Relaxed structures: HfO2

One point defect at a time was put into HfO2: O vacancy; Hf vacancy. The perfect cell has 24 atoms. Its lattice was held, and the atoms relaxed.

A neutral O vacancy in HfO2 (P42/mnm), 24-atom cell, relaxed in PBEsol (Quantum ESPRESSO):
{"group": "Imm2", "cell": {"a": 6.824, "b": 12.852, "c": 6.824}, "sites": [["Hf", "2a", 0, 0, 0.0028], ["Hf", "2b", 0, 0.5, 0.9928], ["Hf", "4d", 0, 0.1246, 0.5006], ["Hf", "4d", 0, 0.2502, 0.9995], ["Hf", "4d", 0, 0.3746, 0.5003], ["O", "2a", 0, 0, 0.3063], ["O", "2a", 0, 0, 0.6963], ["O", "2b", 0, 0.5, 0.3109], ["O", "4d", 0, 0.2491, 0.695], ["O", "4d", 0, 0.2496, 0.3053], ["O", "8e", 0.194, 0.3762, 0.9985], ["O", "8e", 0.1956, 0.1257, 0.0003]]}

A neutral Hf vacancy in HfO2 (P42/mnm), 24-atom cell, spin-polarized, relaxed in PBEsol (Quantum ESPRESSO):
{"group": "C2", "cell": {"a": 14.551, "b": 6.824, "c": 6.824, "beta": 117.97}, "sites": [["Hf", "2a", 0, 0.8586, 0], ["Hf", "4c", 0.1206, 0.8909, 0.6154], ["Hf", "4c", 0.1306, 0.3609, 0.1227], ["Hf", "4c", 0.2469, 0.3627, 0.7409], ["O", "4c", 0.0001, 0.8663, 0.6961], ["O", "4c", 0.0028, 0.3757, 0.1746], ["O", "4c", 0.1208, 0.0617, 0.1225], ["O", "4c", 0.1262, 0.6695, 0.1263], ["O", "4c", 0.1317, 0.1772, 0.6414], ["O", "4c", 0.1541, 0.597, 0.6998], ["O", "4c", 0.2433, 0.8639, 0.9407], ["O", "4c", 0.2498, 0.8786, 0.5552]]}
